Relaxed structures: HfPtSi

Films of HfPtSi with (010) faces were cut to different thicknesses. Each has the bulk's composition, and bare surfaces. The in-plane lattice was held at the bulk's, and all atoms relaxed.

The (010) surface of HfPtSi (Pnma), 5.8 Å film, relaxed in PBEsol (Quantum ESPRESSO):
18
Lattice="7.5038 0 0 0 6.5402 0 0 0 16.8718" pbc="T T F"
Si 1.012 1.784 6.331
Si 2.74 5.054 6.331
Hf 6.314 0.172 6.648
Pt 3.327 0.932 6.568
Hf 4.941 3.442 6.648
Pt 0.425 4.202 6.568
Si 4.601 1.469 8.436
Pt 6.959 2.204 8.436
Hf 2.331 3.181 8.436
Si 6.655 4.739 8.436
Pt 4.296 5.475 8.436
Hf 1.421 6.451 8.436
Hf 6.314 0.172 10.224
Hf 4.941 3.442 10.224
Pt 3.327 0.932 10.304
Pt 0.425 4.202 10.304
Si 1.012 1.784 10.541
Si 2.74 5.054 10.541

The (010) surface of HfPtSi (Pnma), 7.7 Å film, relaxed in PBEsol (Quantum ESPRESSO):
24
Lattice="7.5038 0 0 0 6.5402 0 0 0 18.8077" pbc="T T F"
Si 1.025 1.771 6.288
Si 2.727 5.041 6.288
Hf 6.313 0.214 6.645
Pt 3.337 0.914 6.582
Hf 4.943 3.484 6.645
Pt 0.414 4.184 6.582
Pt 6.966 2.231 8.44
Hf 2.382 3.145 8.374
Pt 4.29 5.501 8.44
Hf 1.37 6.415 8.374
Si 4.621 1.51 8.47
Si 6.634 4.78 8.47
Si 0.869 1.76 10.338
Si 2.883 5.03 10.338
Hf 6.133 0.125 10.434
Pt 3.214 1.039 10.367
Hf 5.122 3.395 10.434
Pt 0.538 4.31 10.367
Pt 7.089 2.356 12.226
Hf 2.561 3.057 12.162
Pt 4.166 5.626 12.226
Hf 1.191 6.327 12.162
Si 4.777 1.5 12.519
Si 6.479 4.77 12.519
